Relaxed structures: Hf2ZrTiO8

In Hf2ZrTiO8, one O atom in 32 (next to 1 Hf, 1 Ti and 1 Zr) was replaced by N, S or Cl. All runs used one cell of 48 atoms, in which the atoms and the lattice relaxed.

N substituting for O (next to 1 Hf, 1 Ti and 1 Zr) in Hf2ZrTiO8 (C222), 1 in 32, spin-polarized, relaxed in PBEsol:
48
Lattice="-5.5775 -0.011 -5.5863 5.5543 0.0009 -5.5631 -5.577 -10.3495 -0.021" pbc="T T T"
O -4.162 -9.869 -9.716
Hf -4.202 -7.758 -9.74
O -4.244 -5.61 -9.717
O -1.377 -4.734 -9.719
Hf -1.42 -2.604 -9.739
O -1.463 -0.451 -9.716
O -2.814 -8.302 -8.368
O -5.597 -7.203 -8.38
Ti -0.032 -5.171 -8.362
O -2.818 -2.031 -8.384
O -0.069 -3.157 -8.33
N -1.458 -10.014 -7.047
O -7.016 -9.917 -7.037
Hf -6.979 -7.774 -7.016
Hf -1.411 -7.773 -7.008
O -6.938 -5.631 -7.04
O -1.368 -5.618 -7.031
O -4.237 -4.734 -7.038
O 1.338 -4.728 -7.03
Hf -4.199 -2.604 -7.013
Hf 1.367 -2.602 -7.004
O -4.164 -0.45 -7.043
O 1.461 -0.451 -6.973
Zr -5.575 -10.349 -5.585
O -5.582 -8.253 -5.592
O -0.02 -8.244 -5.575
O -8.367 -7.275 -5.602
O -2.797 -7.276 -5.587
Zr -2.8 -5.175 -5.591
O -2.769 -3.085 -5.626
O 2.78 -3.069 -5.595
O -0.026 -2.097 -5.588
O -5.521 -2.127 -5.529
Zr -5.534 -0.022 -5.545
Hf -4.188 -7.757 -4.168
Hf -1.411 -2.602 -4.166
O -4.146 -9.897 -4.141
O -4.23 -5.62 -4.145
O -1.369 -4.728 -4.136
O -1.392 -0.45 -4.082
O -2.89 -2.06 -2.895
Ti -2.8 -10.341 -2.806
O -2.794 -8.318 -2.799
O -5.578 -7.209 -2.804
Ti -0.016 -5.169 -2.791
O -0.039 -3.139 -2.772
Ti -2.798 -0.034 -2.803
Zr -2.788 -5.17 -0.014

S substituting for O (next to 1 Hf, 1 Ti and 1 Zr) in Hf2ZrTiO8 (C222), 1 in 32, relaxed in PBEsol:
48
Lattice="-5.5913 -0.027 -5.5997 5.5491 0.0793 -5.5576 -5.6692 -10.4678 0.0277" pbc="T T T"
Hf -4.188 -7.738 -9.765
O -4.269 -5.622 -9.733
O -1.414 -4.715 -9.738
Hf -1.476 -2.579 -9.727
O -4.353 -9.841 -9.557
O -1.32 -0.467 -9.421
O -2.696 -8.348 -8.497
O -2.954 -2.029 -8.453
O -5.594 -7.239 -8.392
Ti -5.63 -5.21 -8.372
Ti -8.452 -10.447 -8.306
O -0.153 -3.17 -8.302
O 1.046 -0.51 -7.184
O -6.964 -5.689 -7.068
O -4.26 -4.749 -7.054
Hf -7 -7.848 -7.043
Hf -1.42 -7.734 -7.017
O -1.408 -5.644 -7.047
O 1.298 -4.717 -7.038
Hf -4.247 -2.615 -7.019
Hf 1.274 -2.572 -6.992
O -4.188 -0.469 -6.976
O -7.276 -9.949 -6.825
S -2.2 -10.088 -6.351
O -5.559 -8.349 -5.657
O 0.056 -8.29 -5.662
O -8.382 -7.319 -5.652
O -2.815 -7.236 -5.591
Zr -2.839 -5.178 -5.589
O -2.803 -3.075 -5.626
O 2.758 -3.022 -5.615
Zr -0.046 0.024 -5.556
O -5.565 -2.137 -5.516
O -0.001 -2.099 -5.465
Zr -5.472 -0.049 -5.468
Hf -4.187 -7.854 -4.204
O -4.268 -5.665 -4.162
O -1.386 -4.742 -4.147
Hf -1.441 -2.631 -4.147
O -1.492 -0.467 -4.082
O -4.276 -9.987 -4.044
O -2.732 -8.402 -2.885
O -2.928 -2.074 -2.867
Ti -2.917 -0.1 -2.899
O -5.552 -7.287 -2.822
Ti -5.598 -5.249 -2.832
O -0.127 -3.159 -2.698
Zr -2.803 -5.195 -0.034
